Monoclinic Cd2Zn3Se3Te2 from first principles

Cd2Zn3Se3Te2 was built from Mg2Zn3Se3Te2 (Cm; itself made from ZnSe by substitution) by replacing Mg by Cd.

VASP relaxed the cell in HSE06, with PBE PAW potentials (Zn, Se, Cd, Te_GW), a 450 eV cutoff, Gaussian smearing of 0.02 eV, 25% exact exchange screened at 0.2 1/Å, and energies, forces and stresses corrected to twice the k-points along each axis by r2SCAN's change. A copy was also relaxed with r2SCAN (VASP) and the machine-learned potential PET-OMAD-S+D3(BJ).

Computing times, on virtual CPUs of a shared Intel Xeon server
Method | k-points | One run
HSE06 (VASP) | 3×3×3 | not given
r2SCAN (VASP) | 6×6×6 | not given
rSCAN (GPAW) | 6×6×6 | 18 min on 8 CPUs
TASK (GPAW) | 6×6×6 | 11 min on 8 CPUs
PET-OMAD-S+D3(BJ) | n/a | under 1 s on 1 CPU
One run is the wall time to compute the 10-atom cell from scratch, at fixed geometry with those k-points, plus any analysis of its bands, orbitals and charges, which differs between methods. Semilocal runs correct the energies, forces and stresses of HSE06 (VASP) for a coarse k-mesh, and a single run's time leaves them out.

Spin-orbit coupling is left out of the properties listed below, though the crystal holds Te. The HSE06 k-mesh is coarse, which can put its gap about 0.1 eV off.

The crystal is monoclinic (Cm). Its primitive cell in fractional coordinates:
a, b, c = 4.265, 7.414, 9.555 Å; α, β, γ = 75.27°, 102.89°, 106.71°
Cd 0.8042 0.4142 0.1942
Cd 0.1898 0.5917 0.7878
Zn 0.9881 0.99 0.9863
Zn 0.6157 0.8202 0.4112
Zn 0.3996 0.1825 0.6166
Se 0.2052 0.8671 0.5434
Se 0.9888 0.2269 0.7506
Se 0.7995 0.6597 0.9392
Te 0.5903 0.0378 0.1429
Te 0.4188 0.4599 0.3777

Band gap (eV): HSE06 gives 1.58, r2SCAN gives 1.15
Formation energy (eV/atom): HSE06 gives −0.711, r2SCAN gives −0.687, PET-OMAD-S+D3(BJ) gives −0.432
Volume per atom (Å³): HSE06 gives 27.62, r2SCAN gives 27.33, PET-OMAD-S+D3(BJ) gives 25.82
Bulk modulus (GPa): PET-OMAD-S+D3(BJ) gives 57

In HSE06 the gap is direct. Local-orbital PBEsol in the program GPAW disagrees on the band gap, giving 0.55 eV. PBEsol in the program VASP disagrees on the band gap, giving 0.61 eV.

At 0 K, PET-OMAD-S+D3(BJ) finds no imaginary vibration in a supercell of 80 atoms.